Relaxed structures from a DFT study of Mo on As's site in As2Se3 (P21/c)

They can include metastable forms and reference structures, such as a clean host or a free molecule. Learned potentials proposed many of the starting structures, and made any amorphous part.

A periodic cell (As47MoSe72, charge +1, atomic moments summing to 1.7 μB), relaxed in r2SCAN+rVV10:
120
Lattice="0.1042 9.9959 12.0943 -0.1042 9.9959 -12.0943 -12.9675 9.9959 -0.0064" pbc="T T T"
Se -2.486 12.072 -10.711
Se -6.458 15.912 -10.251
As -11.339 18.045 -9.251
As -3.831 13.13 -8.993
Se -0.299 10.843 -7.911
Se -4.189 11.01 -7.745
Se -8.434 17.017 -7.523
Se -12.774 17.06 -7.525
Se -6.563 13.825 -7.277
Se -2.246 13.787 -7.302
Mo -1.991 11.533 -6.394
As -6 11.818 -6.161
As -10.338 21.729 -6.202
As -11.343 18.24 -5.915
As -7.039 18.244 -5.919
As -2.71 8.425 -5.844
Se -2.018 6.326 -4.916
Se -10.701 16.184 -4.878
Se -6.383 16.196 -4.865
Se -2.057 16.162 -4.872
Se -0.631 12.675 -4.672
Se -4.519 12.917 -4.578
Se -8.893 12.984 -4.615
Se -8.957 22.978 -4.623
Se -8.556 19.087 -4.199
Se -4.207 19.081 -4.198
Se -4.266 9.135 -4.131
Se -12.806 19.091 -4.149
As -4.828 6.969 -3.202
As -0.457 6.97 -3.18
As -9.13 16.965 -3.202
As -4.812 16.974 -3.193
As -0.485 16.955 -3.2
As -10.308 11.977 -2.883
As -10.361 21.999 -2.877
As -6.026 21.977 -2.893
As -6.035 11.958 -2.829
As -1.804 11.756 -2.743
Se -2.271 4.134 -1.908
Se -2.325 13.968 -1.915
Se -10.889 14.098 -1.886
Se -6.585 14.111 -1.885
Se -10.925 24.119 -1.882
Se -6.236 7.968 -1.474
Se -1.881 7.983 -1.468
Se -10.541 17.971 -1.475
Se -6.214 17.996 -1.47
Se -1.899 17.976 -1.481
Se -0.116 1.219 -1.228
Se -8.732 11.201 -1.212
Se -0.069 11.161 -1.164
Se -8.787 21.2 -1.214
Se -4.443 21.213 -1.228
Se -4.546 11.181 -1.108
As -3.806 3.291 -0.214
As -12.414 13.255 -0.178
As -8.107 13.265 -0.164
As -12.442 23.251 -0.173
As -8.121 23.255 -0.174
As -3.813 13.256 -0.128
As -4.827 6.76 0.133
As -0.495 6.762 0.142
As -9.148 16.753 0.135
As -4.806 16.805 0.147
As -0.506 16.774 0.137
As -9.163 26.75 0.124
Se -12.786 28.829 1.149
Se -8.497 8.809 1.165
Se -4.181 8.809 1.181
Se -12.813 18.804 1.183
Se -8.503 18.814 1.164
Se -4.153 18.87 1.168
Se -11.015 12.035 1.433
Se -6.712 22.03 1.43
Se -11.034 22.051 1.441
Se -6.736 12.045 1.463
Se -2.397 12.041 1.46
Se -2.028 5.923 1.851
Se -10.654 15.902 1.859
Se -6.302 15.948 1.878
Se -2.016 15.957 1.878
Se -10.676 25.915 1.851
As -6.928 8.038 2.843
As -11.242 18.025 2.85
As -6.936 18.064 2.847
As -2.55 18.112 2.817
As -2.605 8.041 2.852
As -12.486 12.994 3.128
As -3.808 13.049 3.186
As -8.142 13.061 3.181
As -8.097 23.045 3.168
As -12.436 23.057 3.174
Se -8.734 10.929 4.158
Se -4.379 10.924 4.174
Se -0.053 10.941 4.172
Se -8.662 20.926 4.168
Se -4.017 7.03 4.572
Se -12.661 17.017 4.565
Se -8.333 17.035 4.569
Se -3.95 17.203 4.602
Se -10.844 23.821 4.835
Se -10.999 13.759 4.858
Se -6.565 13.818 4.851
Se -2.236 13.838 4.851
As -5.9 11.764 5.886
As -1.568 11.788 5.889
As -10.199 21.767 5.877
As -2.602 8.223 6.172
As -11.27 18.244 6.167
As -6.957 18.268 6.176
Se -10.616 16.187 7.201
Se -6.274 16.213 7.198
Se -4.513 12.999 7.486
Se -0.175 13.028 7.484
Se -12.787 19.079 7.889
Se -8.475 19.09 7.901
As -9.049 16.96 8.881
As -1.583 12.005 9.199
Se -6.506 14.102 10.199
Se -10.448 17.978 10.61

A periodic cell (As47MoSe72, charge -1, atomic moments summing to 1.8 μB), relaxed in r2SCAN+rVV10:
120
Lattice="0.1042 9.9959 12.0943 -0.1042 9.9959 -12.0943 -12.9675 9.9959 -0.0064" pbc="T T T"
Se -2.547 12.143 -10.7
Se -6.456 15.948 -10.209
As -11.391 18.091 -9.197
As -3.937 13.289 -9.026
Se -0.415 10.84 -7.949
Se -4.301 11.073 -7.947
Se -12.84 17.135 -7.464
Se -8.433 17.051 -7.5
Se -6.646 13.809 -7.246
Se -2.433 13.792 -7.243
Mo -2.232 11.446 -6.32
As -5.979 11.734 -6.262
As -10.445 21.724 -6.228
As -11.375 18.298 -5.854
As -7.025 18.258 -5.898
As -2.762 8.885 -5.792
Se -2.079 6.443 -4.886
Se -10.686 16.201 -4.891
Se -6.354 16.199 -4.867
Se -2.033 16.151 -4.876
Se -0.542 12.545 -4.712
Se -4.453 12.826 -4.688
Se -8.943 12.959 -4.602
Se -9.038 22.947 -4.619
Se -8.521 19.071 -4.157
Se -4.179 19.076 -4.172
Se -4.378 9.206 -4.066
Se -12.727 19.062 -4.009
As -0.52 6.895 -3.185
As -4.732 6.96 -3.201
As -9.131 16.939 -3.197
As -0.483 16.939 -3.185
As -4.79 16.963 -3.181
As -5.991 11.931 -2.878
As -10.346 11.964 -2.861
As -10.439 21.972 -2.87
As -6.096 21.982 -2.887
As -1.773 11.795 -2.82
Se -2.339 4.144 -1.948
Se -2.316 13.998 -1.928
Se -10.933 14.085 -1.876
Se -6.581 14.088 -1.942
Se -10.975 24.101 -1.878
Se -6.221 7.928 -1.458
Se -10.522 17.942 -1.456
Se -6.201 17.969 -1.461
Se -1.888 17.967 -1.466
Se -1.884 7.97 -1.432
Se -0.178 1.234 -1.209
Se -8.741 11.201 -1.214
Se -8.848 21.194 -1.196
Se -4.508 21.232 -1.225
Se -4.543 11.206 -1.109
Se -0.121 11.171 -1.131
As -3.848 3.316 -0.22
As -12.48 13.275 -0.156
As -8.107 13.271 -0.199
As -3.826 13.299 -0.159
As -12.494 23.261 -0.161
As -8.187 23.254 -0.167
As -4.822 6.763 0.16
As -0.488 6.778 0.162
As -9.116 16.742 0.156
As -4.762 16.812 0.167
As -0.514 16.756 0.176
As -9.171 26.753 0.177
Se -4.152 18.912 1.139
Se -12.786 28.831 1.14
Se -8.523 8.833 1.181
Se -4.184 8.83 1.192
Se -12.771 18.823 1.195
Se -8.475 18.814 1.173
Se -6.767 22.044 1.439
Se -11.124 12.069 1.468
Se -6.757 12.075 1.461
Se -2.433 12.092 1.471
Se -11.078 22.076 1.469
Se -1.998 5.956 1.895
Se -10.631 15.911 1.879
Se -6.248 15.974 1.914
Se -2.043 16.032 1.942
Se -10.693 25.953 1.916
As -2.512 18.244 2.812
As -6.944 8.078 2.855
As -2.603 8.081 2.861
As -11.217 18.032 2.867
As -6.895 18.092 2.864
As -12.643 12.981 3.21
As -8.211 13.068 3.169
As -3.844 13.101 3.194
As -12.477 23.093 3.186
As -8.148 23.053 3.181
Se -8.787 10.938 4.142
Se -4.427 10.973 4.171
Se -0.133 10.981 4.167
Se -8.74 20.931 4.164
Se -4.021 7.089 4.583
Se -12.646 17.035 4.579
Se -8.289 17.06 4.587
Se -3.891 17.493 4.665
Se -11.041 13.773 4.857
Se -6.647 13.836 4.856
Se -2.293 13.889 4.885
Se -10.891 23.831 4.861
As -5.973 11.778 5.877
As -1.624 11.822 5.904
As -10.258 21.764 5.891
As -2.578 8.23 6.191
As -11.247 18.243 6.191
As -6.907 18.279 6.214
Se -10.591 16.179 7.212
Se -6.214 16.214 7.213
Se -4.585 12.998 7.487
Se -0.192 13.005 7.49
Se -12.761 19.066 7.918
Se -8.451 19.071 7.934
As -9.032 16.942 8.905
As -1.624 12.01 9.2
Se -6.594 14.105 10.195
Se -10.447 17.954 10.629

A periodic cell (As47MoSe72, charge -3), relaxed in r2SCAN+rVV10:
120
Lattice="0.1042 9.9959 12.0943 -0.1042 9.9959 -12.0943 -12.9675 9.9959 -0.0064" pbc="T T T"
Se -2.577 12.208 -10.693
Se -6.471 15.952 -10.169
As -11.406 18.115 -9.175
As -3.977 13.349 -9.006
Se -0.634 10.951 -7.958
Se -4.291 11.152 -7.911
Se -8.438 17.08 -7.491
Se -12.863 17.186 -7.436
Se -6.778 13.829 -7.283
Se -2.541 13.925 -7.206
As -6.095 11.755 -6.344
As -10.409 21.717 -6.276
Mo -2.291 11.589 -6.172
As -7.007 18.279 -5.904
As -11.348 18.316 -5.843
As -2.774 9.228 -5.728
Se -2.091 6.544 -4.865
Se -0.261 12.626 -4.902
Se -10.647 16.202 -4.892
Se -6.307 16.212 -4.896
Se -2.054 16.184 -4.881
Se -4.495 12.85 -4.828
Se -9.04 22.898 -4.652
Se -8.932 12.934 -4.588
Se -8.488 19.076 -4.153
Se -4.16 19.105 -4.179
Se -4.558 9.189 -4.054
Se -12.625 19.1 -3.986
As -1.821 11.633 -3.523
As -4.773 6.942 -3.231
As -0.533 6.919 -3.192
As -9.095 16.935 -3.202
As -0.503 16.926 -3.172
As -4.756 16.976 -3.195
As -5.934 11.894 -2.966
As -10.535 21.912 -2.857
As -6.113 21.971 -2.92
As -10.342 11.955 -2.849
Se -2.282 13.862 -2.256
Se -2.378 4.173 -1.962
Se -6.54 14.062 -2.002
Se -10.939 14.08 -1.878
Se -10.9 24.085 -1.899
Se -10.482 17.938 -1.463
Se -6.178 17.973 -1.474
Se -1.89 17.975 -1.45
Se -6.298 7.843 -1.439
Se -1.894 7.987 -1.435
Se -0.231 1.254 -1.226
Se -8.733 11.191 -1.217
Se -4.434 11.192 -1.249
Se -12.872 21.119 -1.234
Se -8.852 21.153 -1.218
Se -4.524 21.245 -1.238
As -3.67 13.307 -0.396
As -3.887 3.339 -0.232
As -12.515 13.288 -0.171
As -8.034 13.263 -0.247
As -12.494 23.144 -0.235
As -8.25 23.232 -0.225
As -4.862 6.741 0.163
As -0.48 6.831 0.153
As -9.085 16.742 0.16
As -4.726 16.841 0.172
As -0.533 16.764 0.213
As -9.19 26.716 0.192
Se -4.235 8.842 1.147
Se -12.775 28.853 1.14
Se -8.561 8.812 1.174
Se -8.446 18.812 1.181
Se -12.694 18.873 1.163
Se -4.182 18.957 1.151
Se -6.657 12.056 1.375
Se -2.339 12.092 1.351
Se -6.827 22.067 1.439
Se -11.201 12.068 1.467
Se -11.009 22.112 1.535
Se -1.98 6.026 1.901
Se -10.622 15.905 1.859
Se -6.22 15.976 1.902
Se -10.729 25.966 1.945
Se -2.075 16.106 1.986
As -6.965 8.103 2.849
As -2.618 8.165 2.81
As -2.523 18.342 2.842
As -11.211 18.024 2.867
As -6.886 18.075 2.885
As -8.144 13.012 3.086
As -3.771 13.107 3.06
As -8.283 23.057 3.128
As -12.652 13.048 3.212
As -12.43 23.126 3.177
Se -8.691 10.899 4.082
Se -4.364 10.994 4.084
Se -8.805 20.928 4.15
Se -0.122 11.019 4.171
Se -4.011 7.185 4.557
Se -12.67 17.039 4.567
Se -8.299 17.027 4.576
Se -3.844 17.69 4.738
Se -10.937 13.766 4.764
Se -6.597 13.837 4.766
Se -2.297 13.93 4.821
Se -10.887 23.855 4.91
As -5.933 11.789 5.795
As -1.644 11.867 5.87
As -10.282 21.768 5.905
As -2.553 8.281 6.178
As -11.259 18.217 6.19
As -6.915 18.246 6.227
Se -10.646 16.138 7.203
Se -6.259 16.156 7.195
Se -4.593 13.003 7.454
Se -0.221 13.03 7.481
Se -8.485 19.02 7.938
Se -12.757 19.056 7.931
As -9.068 16.879 8.89
As -1.668 12.042 9.178
Se -6.624 14.09 10.152
Se -10.463 17.906 10.629

A periodic cell (As47MoSe72, charge -2, atomic moments summing to 0.9 μB), relaxed in r2SCAN+rVV10:
120
Lattice="0.1042 9.9959 12.0943 -0.1042 9.9959 -12.0943 -12.9675 9.9959 -0.0064" pbc="T T T"
Se -2.53 12.17 -10.719
Se -6.48 15.938 -10.168
As -11.42 18.108 -9.173
As -3.905 13.325 -9.031
Se -0.458 10.851 -7.987
Se -4.246 11.101 -7.958
Se -8.451 17.048 -7.479
Se -12.858 17.162 -7.429
Se -6.645 13.8 -7.245
Se -2.422 13.809 -7.243
Mo -2.21 11.418 -6.335
As -5.939 11.725 -6.28
As -10.473 21.725 -6.25
As -7.029 18.254 -5.89
As -2.734 9.135 -5.758
As -11.357 18.306 -5.833
Se -2.08 6.594 -4.893
Se -10.671 16.195 -4.885
Se -6.345 16.193 -4.867
Se -2.04 16.151 -4.875
Se -0.494 12.562 -4.74
Se -4.417 12.829 -4.711
Se -8.914 12.939 -4.608
Se -9.062 22.923 -4.624
Se -4.184 19.076 -4.169
Se -4.522 9.206 -4.054
Se -8.509 19.069 -4.142
Se -12.63 19.075 -3.949
As -0.527 6.916 -3.178
As -4.799 6.981 -3.202
As -9.119 16.932 -3.189
As -0.502 16.937 -3.17
As -4.788 16.959 -3.176
As -1.728 11.762 -2.889
As -5.94 11.916 -2.905
As -10.318 11.956 -2.862
As -10.466 21.96 -2.869
As -6.102 21.965 -2.884
Se -2.345 4.163 -1.963
Se -2.288 13.967 -1.954
Se -10.899 14.084 -1.891
Se -6.543 14.079 -1.944
Se -10.983 24.093 -1.874
Se -6.199 17.968 -1.458
Se -1.904 17.971 -1.452
Se -6.291 7.887 -1.415
Se -1.889 7.984 -1.419
Se -10.506 17.934 -1.446
Se -0.174 1.249 -1.216
Se -8.709 11.193 -1.223
Se -8.864 21.179 -1.191
Se -4.503 21.233 -1.226
Se -4.491 11.198 -1.135
Se -0.111 11.153 -1.124
As -3.845 3.324 -0.229
As -12.454 13.287 -0.167
As -8.072 13.263 -0.211
As -3.798 13.294 -0.178
As -12.511 23.249 -0.162
As -8.202 23.24 -0.168
As -4.867 6.741 0.175
As -0.488 6.797 0.167
As -9.1 16.736 0.168
As -4.759 16.81 0.178
As -0.543 16.752 0.202
As -9.198 26.736 0.196
Se -8.55 8.821 1.193
Se -4.221 8.816 1.193
Se -12.753 18.834 1.208
Se -8.453 18.801 1.191
Se -4.184 18.911 1.163
Se -12.807 28.83 1.151
Se -6.769 22.043 1.436
Se -11.117 12.071 1.453
Se -6.735 12.057 1.455
Se -2.418 12.09 1.477
Se -11.082 22.085 1.483
Se -1.992 5.975 1.903
Se -10.633 15.902 1.875
Se -6.254 15.952 1.91
Se -10.725 25.964 1.942
Se -2.077 16.044 1.97
As -6.972 8.077 2.871
As -2.624 8.097 2.857
As -11.209 18.021 2.877
As -6.883 18.061 2.893
As -2.546 18.255 2.865
As -12.632 13.012 3.184
As -8.207 13.046 3.155
As -3.833 13.109 3.194
As -8.144 23.048 3.182
As -12.47 23.108 3.198
Se -8.787 10.921 4.137
Se -4.408 10.977 4.174
Se -0.135 10.996 4.182
Se -8.741 20.921 4.159
Se -4.026 7.102 4.588
Se -12.656 17.034 4.581
Se -8.306 17.032 4.591
Se -3.879 17.554 4.729
Se -11.023 13.784 4.826
Se -6.656 13.826 4.85
Se -2.304 13.914 4.901
Se -10.875 23.827 4.873
As -5.974 11.771 5.869
As -1.623 11.846 5.915
As -10.244 21.754 5.893
As -2.578 8.235 6.195
As -11.256 18.227 6.201
As -6.916 18.25 6.235
Se -10.624 16.159 7.224
Se -6.282 16.172 7.233
Se -4.601 12.989 7.489
Se -0.181 13.023 7.492
Se -8.486 19.05 7.94
Se -12.771 19.061 7.926
As -9.06 16.922 8.916
As -1.617 12.03 9.197
Se -6.612 14.088 10.191
Se -10.473 17.936 10.645

A periodic cell (As47MoSe72, atomic moments summing to 2.6 μB), relaxed in r2SCAN+rVV10:
120
Lattice="0.1042 9.9959 12.0943 -0.1042 9.9959 -12.0943 -12.9675 9.9959 -0.0064" pbc="T T T"
Se -2.497 12.085 -10.696
Se -6.457 15.933 -10.242
As -11.386 18.09 -9.25
As -3.88 13.14 -8.985
Se -0.431 10.894 -7.891
Se -4.235 10.993 -7.81
Se -8.442 17.039 -7.521
Se -12.795 17.077 -7.521
Se -6.606 13.814 -7.263
Se -2.364 13.903 -7.298
Mo -2.142 11.699 -6.218
As -5.988 11.766 -6.222
As -10.403 21.744 -6.218
As -2.701 8.398 -5.856
As -11.38 18.289 -5.919
As -7.04 18.261 -5.92
Se -2.034 6.3 -4.894
Se -10.728 16.221 -4.89
Se -6.378 16.211 -4.873
Se -2.051 16.168 -4.888
Se -4.452 12.884 -4.674
Se -0.439 12.772 -4.643
Se -8.92 12.996 -4.603
Se -8.994 22.973 -4.622
Se -12.851 19.119 -4.156
Se -8.552 19.093 -4.195
Se -4.199 19.091 -4.195
Se -4.264 9.124 -4.144
As -4.832 6.97 -3.196
As -0.47 6.99 -3.181
As -9.15 16.972 -3.212
As -4.803 16.98 -3.199
As -0.493 16.958 -3.206
As -5.966 11.942 -2.867
As -10.32 11.987 -2.869
As -10.394 21.996 -2.875
As -6.054 21.986 -2.884
As -1.719 11.893 -2.831
Se -2.303 4.141 -1.904
Se -2.314 14.048 -1.885
Se -10.904 14.096 -1.855
Se -6.552 14.092 -1.921
Se -10.926 24.116 -1.862
Se -6.243 7.975 -1.473
Se -1.89 8.003 -1.465
Se -10.541 17.981 -1.474
Se -6.208 17.99 -1.474
Se -1.9 17.981 -1.487
Se -0.141 1.23 -1.218
Se -8.714 11.205 -1.23
Se -0.095 11.197 -1.151
Se -8.807 21.202 -1.208
Se -4.468 21.225 -1.217
Se -4.494 11.194 -1.138
As -3.821 3.297 -0.192
As -8.082 13.262 -0.188
As -12.447 23.267 -0.151
As -8.156 23.253 -0.162
As -12.444 13.258 -0.143
As -3.814 13.278 -0.138
As -4.831 6.772 0.136
As -0.503 6.777 0.139
As -9.144 16.756 0.131
As -4.791 16.8 0.141
As -0.509 16.766 0.129
As -9.174 26.762 0.134
Se -12.833 28.834 1.142
Se -8.512 8.829 1.162
Se -4.195 8.833 1.173
Se -12.8 18.822 1.174
Se -8.494 18.82 1.158
Se -4.152 18.868 1.164
Se -6.743 22.027 1.439
Se -11.086 12.029 1.47
Se -6.735 12.046 1.459
Se -2.41 12.057 1.466
Se -11.044 22.054 1.465
Se -2.028 5.956 1.855
Se -10.653 15.913 1.852
Se -6.294 15.954 1.871
Se -2.023 15.961 1.869
Se -10.691 25.956 1.866
As -6.943 8.06 2.841
As -2.615 8.078 2.845
As -11.239 18.033 2.846
As -6.927 18.069 2.841
As -2.549 18.116 2.823
As -12.581 12.979 3.2
As -8.175 13.054 3.168
As -3.825 13.065 3.185
As -8.122 23.042 3.176
As -12.449 23.065 3.184
Se -8.757 10.932 4.156
Se -4.403 10.946 4.18
Se -0.079 10.954 4.185
Se -8.7 20.928 4.182
Se -4.033 7.09 4.568
Se -12.659 17.032 4.561
Se -8.327 17.044 4.563
Se -3.959 17.183 4.597
Se -10.993 13.785 4.848
Se -6.604 13.829 4.844
Se -2.257 13.849 4.859
Se -10.865 23.831 4.851
As -5.941 11.778 5.883
As -1.593 11.8 5.901
As -10.226 21.777 5.897
As -2.593 8.244 6.173
As -11.263 18.251 6.166
As -6.948 18.27 6.175
Se -10.613 16.192 7.201
Se -6.277 16.213 7.201
Se -4.55 13.006 7.487
Se -0.189 13.031 7.492
Se -12.774 19.082 7.892
Se -8.467 19.09 7.898
As -9.054 16.966 8.885
As -1.601 12.017 9.209
Se -6.547 14.104 10.208
Se -10.455 17.987 10.611

A periodic cell (As47MoSe72, charge +2, atomic moments summing to 0.9 μB), relaxed in r2SCAN+rVV10:
120
Lattice="0.1042 9.9959 12.0943 -0.1042 9.9959 -12.0943 -12.9675 9.9959 -0.0064" pbc="T T T"
Se -2.513 12.044 -10.719
Se -6.459 15.906 -10.266
As -11.386 18.022 -9.232
As -3.955 13.025 -9.097
Se -0.648 11.052 -7.888
Se -4.153 10.979 -7.74
Se -2.297 14.265 -7.546
Se -12.787 16.992 -7.518
Se -8.445 16.972 -7.516
Se -6.563 13.79 -7.235
Mo -2.306 12.27 -6.41
As -5.987 11.747 -6.161
As -10.36 21.701 -6.178
As -2.697 8.244 -5.883
As -11.379 18.209 -5.922
As -7.048 18.199 -5.918
Se -2.072 6.182 -4.858
Se -10.722 16.161 -4.865
Se -4.309 12.782 -4.75
Se -2.094 16.146 -4.85
Se -6.379 16.17 -4.834
Se -0.671 12.546 -4.667
Se -8.922 12.971 -4.627
Se -8.964 22.939 -4.592
Se -4.245 9.088 -4.182
Se -12.876 19.052 -4.197
Se -8.562 19.067 -4.211
Se -4.209 19.074 -4.208
As -0.491 6.947 -3.193
As -4.843 6.971 -3.195
As -0.496 16.946 -3.183
As -9.159 16.962 -3.199
As -4.815 16.984 -3.172
As -10.252 11.939 -2.883
As -6.034 21.956 -2.881
As -10.341 21.95 -2.838
As -6.197 11.918 -2.683
As -1.914 11.86 -2.651
Se -2.257 4.1 -1.919
Se -10.936 24.075 -1.869
Se -10.835 14.024 -1.836
Se -6.582 14.147 -1.828
Se -2.384 14.063 -1.814
Se -6.258 7.991 -1.481
Se -1.899 8.006 -1.494
Se -10.562 17.989 -1.479
Se -6.222 18.01 -1.459
Se -1.908 17.967 -1.472
Se -8.459 11.213 -1.309
Se -0.133 1.175 -1.181
Se -0.149 11.191 -1.156
Se -8.754 21.184 -1.177
Se -4.46 21.2 -1.201
Se -4.601 11.18 -1.066
As -3.823 3.307 -0.253
As -12.419 13.215 -0.155
As -8.102 23.255 -0.153
As -8.079 13.29 -0.077
As -3.891 13.281 -0.061
As -12.446 23.254 -0.142
As -4.84 6.782 0.117
As -0.49 6.808 0.097
As -9.173 16.758 0.122
As -0.513 16.752 0.145
As -9.185 26.754 0.127
As -4.824 16.794 0.15
Se -8.52 8.807 1.181
Se -4.212 8.825 1.192
Se -12.834 18.83 1.19
Se -8.528 18.802 1.182
Se -4.159 18.834 1.202
Se -12.843 28.807 1.186
Se -11.028 22.033 1.444
Se -11.041 12.002 1.487
Se -2.438 12.045 1.475
Se -6.721 12.051 1.523
Se -6.679 22.02 1.46
Se -2.064 5.944 1.752
Se -10.691 15.903 1.837
Se -10.691 25.909 1.848
Se -6.337 15.92 1.862
Se -2.036 15.901 1.856
As -2.618 8.036 2.825
As -11.261 18.017 2.844
As -6.955 8.013 2.853
As -6.961 18.024 2.854
As -2.588 18.019 2.863
As -12.478 13.002 3.194
As -3.812 13.04 3.238
As -8.158 13.057 3.242
As -12.435 23.027 3.176
As -8.087 23.027 3.197
Se -8.751 10.908 4.181
Se -4.398 10.909 4.199
Se -0.041 10.911 4.179
Se -8.653 20.897 4.172
Se -4.04 7.041 4.569
Se -12.674 17 4.561
Se -8.354 17.007 4.581
Se -4.008 17.048 4.598
Se -10.845 23.789 4.843
Se -10.965 13.759 4.9
Se -6.583 13.801 4.905
Se -2.206 13.789 4.883
As -5.916 11.731 5.916
As -1.553 11.728 5.91
As -10.218 21.719 5.861
As -2.597 8.215 6.175
As -11.283 18.219 6.169
As -6.953 18.236 6.172
Se -10.622 16.176 7.226
Se -6.31 16.195 7.229
Se -0.133 12.943 7.51
Se -4.517 12.961 7.503
Se -12.808 19.055 7.885
Se -8.492 19.093 7.881
As -9.067 16.982 8.905
As -1.573 11.955 9.216
Se -6.505 14.085 10.209
Se -10.471 18.003 10.626

A periodic cell (As23MoSe36, charge +1, atomic moments summing to 1.7 μB), relaxed in r2SCAN+rVV10:
60
Lattice="0 9.9959 0 0.1042 0 12.0943 12.9675 0 0.0064" pbc="T T T"
As 3.808 6.79 0.151
As 8.18 6.828 0.173
As 12.511 6.801 0.174
Se 0.192 8.875 1.183
Se 4.46 8.85 1.176
Se 8.824 8.896 1.188
Se 1.94 2.146 1.438
Se 6.239 2.11 1.444
Se 10.593 2.15 1.422
Se 2.309 5.961 1.885
Se 6.649 5.973 1.878
Se 10.962 6.01 1.873
As 10.427 8.156 2.843
As 1.721 8.087 2.879
As 6.024 8.086 2.857
As 9.133 3.049 3.102
As 0.512 3.19 3.128
As 4.831 3.11 3.178
Se 4.282 0.952 4.112
Se 12.57 1.138 4.06
Se 8.836 0.933 4.365
Se 0.295 7.05 4.572
Se 4.649 7.05 4.587
Se 8.979 7.268 4.596
Se 6.471 3.841 4.841
Se 10.498 4.191 4.763
Se 2.067 3.825 4.858
Mo 10.823 1.993 5.633
As 2.731 1.739 5.82
As 7.004 1.798 5.919
As 1.7 8.223 6.202
As 6.04 8.27 6.195
As 10.461 8.286 6.256
Se 2.404 6.167 7.215
Se 6.728 6.227 7.232
Se 11.029 6.162 7.246
Se 12.473 2.36 7.377
Se 4.152 2.93 7.437
Se 8.571 2.886 7.445
Se 4.512 9.084 7.909
Se 0.213 8.989 7.967
Se 8.915 9.094 7.965
As 12.625 6.858 8.942
As 3.932 6.965 8.911
As 8.279 6.973 8.931
As 2.793 1.923 9.193
As 7.037 1.911 9.259
As 11.2 1.797 9.38
Se 10.748 4.04 10.142
Se 2.172 4.06 10.126
Se 6.501 4.088 10.152
Se 11.211 7.942 10.622
Se 2.516 7.988 10.619
Se 6.864 7.998 10.638
Se 4.409 1.212 10.861
Se 12.955 1.181 10.929
Se 8.534 1.215 10.997
As 0.646 3.289 11.855
As 4.96 3.309 11.898
As 9.215 3.342 11.904

A periodic cell (As23MoSe36, charge +1, atomic moments summing to 1.7 μB), relaxed in r2SCAN+rVV10:
60
Lattice="0 9.9959 0 0.1042 0 12.0943 12.9675 0 0.0064" pbc="T T T"
As 12.415 6.814 0.115
As 3.739 6.756 0.155
As 8.113 6.817 0.173
Se 0.075 8.844 1.21
Se 4.394 8.794 1.213
Se 8.723 8.869 1.223
Se 10.595 2.141 1.291
Se 2.096 2.021 1.453
Se 6.275 2.039 1.547
Se 10.848 5.968 1.781
Se 2.211 5.938 1.87
Se 6.594 5.911 1.876
As 1.625 8.046 2.885
As 5.962 8.01 2.884
As 10.313 8.061 2.865
As 9.252 3.185 2.98
As 0.554 2.861 3.214
As 4.915 3.043 3.329
Se 4.266 0.896 4.221
Se 9.076 1.042 4.186
Se 12.687 0.867 4.282
Se 10.968 4.074 4.523
Se 0.233 7.011 4.595
Se 4.591 6.952 4.605
Se 8.897 7.058 4.593
Se 2.039 3.768 4.878
Se 6.606 3.688 4.954
As 7.305 1.583 5.84
Mo 10.993 2.087 5.777
As 2.708 1.714 5.91
As 1.633 8.226 6.193
As 6.011 8.155 6.201
As 10.32 8.226 6.221
Se 10.961 6.152 7.234
Se 8.965 2.526 7.326
Se 6.638 6.122 7.294
Se 2.303 6.184 7.254
Se 12.687 2.869 7.492
Se 4.142 2.969 7.465
Se 0.117 9.064 7.907
Se 4.475 9.074 7.889
Se 8.791 9.012 7.952
As 12.524 6.941 8.917
As 3.867 6.979 8.925
As 8.211 6.904 8.955
As 2.822 1.992 9.229
As 11.425 1.904 9.313
As 6.792 1.92 9.405
Se 10.762 4.068 10.164
Se 2.321 4.087 10.277
Se 6.459 4.155 10.267
Se 2.467 8.009 10.644
Se 6.792 7.969 10.64
Se 11.123 8.017 10.608
Se 4.649 1.207 10.786
Se 0.11 1.211 10.943
Se 8.463 1.201 10.959
As 9.197 3.335 11.844
As 0.764 3.26 11.972
As 4.994 3.284 12.066
